Relaxed structures: GeSi2

Hydrostatic pressure was applied to GeSi2. The atoms and the lattice relaxed at each pressure.

GeSi2 (I41/amd), relaxed in r2SCAN (VASP):
{"group": "I4_1/amd", "origin": 2, "cell": {"a": 3.896, "c": 16.507}, "sites": [["Ge", "4b", 0, 0.25, 0.375], ["Si", "8e", 0, 0.25, 0.0404]]}

GeSi2 (I41/amd), relaxed in LDA (GPAW):
{"group": "I4_1/amd", "origin": 2, "cell": {"a": 3.875, "c": 16.403}, "sites": [["Ge", "4a", 0, 0.25, 0.875], ["Si", "8e", 0, 0.25, 0.2097]]}

GeSi2 (I41/amd), at 0.5 GPa, relaxed in r2SCAN (VASP):
{"group": "I4_1/amd", "origin": 2, "cell": {"a": 3.889, "c": 16.476}, "sites": [["Ge", "4b", 0, 0.25, 0.375], ["Si", "8e", 0, 0.25, 0.0404]]}

GeSi2 (I41/amd), at 0.5 GPa, relaxed in PBEsol (VASP):
{"group": "I4_1/amd", "origin": 2, "cell": {"a": 3.887, "c": 16.454}, "sites": [["Ge", "4a", 0, 0.25, 0.875], ["Si", "8e", 0, 0.25, 0.2096]]}

GeSi2 (I41/amd), at 0.5 GPa, relaxed in LDA (GPAW):
{"group": "I4_1/amd", "origin": 2, "cell": {"a": 3.868, "c": 16.373}, "sites": [["Ge", "4b", 0, 0.25, 0.375], ["Si", "8e", 0, 0.25, 0.0403]]}

GeSi2 (I41/amd), at 1 GPa, relaxed in r2SCAN (VASP):
{"group": "I4_1/amd", "origin": 2, "cell": {"a": 3.882, "c": 16.446}, "sites": [["Ge", "4a", 0, 0.25, 0.875], ["Si", "8e", 0, 0.25, 0.2096]]}

GeSi2 (I41/amd), at 1 GPa, relaxed in PBEsol (VASP):
{"group": "I4_1/amd", "origin": 2, "cell": {"a": 3.879, "c": 16.422}, "sites": [["Ge", "4b", 0, 0.25, 0.375], ["Si", "8e", 0, 0.25, 0.0404]]}

GeSi2 (I41/amd), at 1 GPa, relaxed in LDA (GPAW):
{"group": "I4_1/amd", "origin": 2, "cell": {"a": 3.861, "c": 16.343}, "sites": [["Ge", "4a", 0, 0.25, 0.875], ["Si", "8e", 0, 0.25, 0.2097]]}

GeSi2 (I41/amd), at 1.5 GPa, relaxed in r2SCAN (VASP):
{"group": "I4_1/amd", "origin": 2, "cell": {"a": 3.876, "c": 16.416}, "sites": [["Ge", "4b", 0, 0.25, 0.375], ["Si", "8e", 0, 0.25, 0.0404]]}

GeSi2 (I41/amd), at 1.5 GPa, relaxed in PBEsol (VASP):
{"group": "I4_1/amd", "origin": 2, "cell": {"a": 3.872, "c": 16.392}, "sites": [["Ge", "4b", 0, 0.25, 0.375], ["Si", "8e", 0, 0.25, 0.0404]]}

GeSi2 (I41/amd), at 1.5 GPa, relaxed in LDA (GPAW):
{"group": "I4_1/amd", "origin": 2, "cell": {"a": 3.854, "c": 16.313}, "sites": [["Ge", "4a", 0, 0.25, 0.875], ["Si", "8e", 0, 0.25, 0.2097]]}
